Relaxed structures: SnSiO4

In SnSiO4, a fraction x of the Si atoms was replaced by Ge. Every composition used one cell of 12 atoms with 2 of these sites, and the atoms and the lattice relaxed.

Sn2SiGeO8 (P1), relaxed in PBE (VASP):
12
Lattice="0.0065 -5.1348 0.0139 -7.0068 2.5755 0.2694 0.2753 2.5851 -6.6652" pbc="T T T"
O -2.507 1.901 -6.487
O -3.933 -0.667 -6.414
Sn -4.362 1.263 -6.3
O -0.775 -0.706 -5.359
O -5.168 1.618 -4.551
Si -6.689 1.388 -3.979
O 0.084 -2.778 -3.911
O -6.85 2.256 -2.599
Ge -0.039 -3.749 -2.452
O -1.666 -3.514 -1.804
O -5.794 -0.651 -1.067
Sn -2.364 -3.893 -0.006

SnGeO4 (C2), relaxed in PBE (VASP):
{"group": "C2", "cell": {"a": 13.424, "b": 5.23, "c": 9.285, "beta": 130.85}, "sites": [["Ge", "4c", 0.1718, 0.2627, 0.9775], ["O", "4c", 0.0174, 0.3129, 0.7483], ["O", "4c", 0.1714, 0.3752, 0.1557], ["O", "4c", 0.2005, 0.8752, 0.3991], ["O", "4c", 0.2086, 0.9309, 0.0101], ["Sn", "4c", 0.1597, 0.2431, 0.342]]}
